Relaxed structures: CoP3

In CoP3, every P atom was replaced by As or Sb. Each began in the structure of CoP3, and the atoms and the lattice relaxed within its symmetry.

CoAs3 (Im-3), relaxed in PBE (VASP):
{"group": "Im-3", "cell": {"a": 8.267}, "sites": [["As", "24g", 0, 0.1519, 0.3412], ["Co", "8c", 0.25, 0.25, 0.25]]}

CoSb3 (Im-3), relaxed in PBE (VASP):
{"group": "Im-3", "cell": {"a": 9.111}, "sites": [["Co", "8c", 0.25, 0.25, 0.25], ["Sb", "24g", 0, 0.3334, 0.1595]]}

CoAs3 (Im-3), held on the lattice of CoP3, relaxed in PBE (VASP):
{"group": "Im-3", "cell": {"a": 7.718}, "sites": [["As", "24g", 0, 0.1521, 0.3404], ["Co", "8c", 0.25, 0.25, 0.25]]}
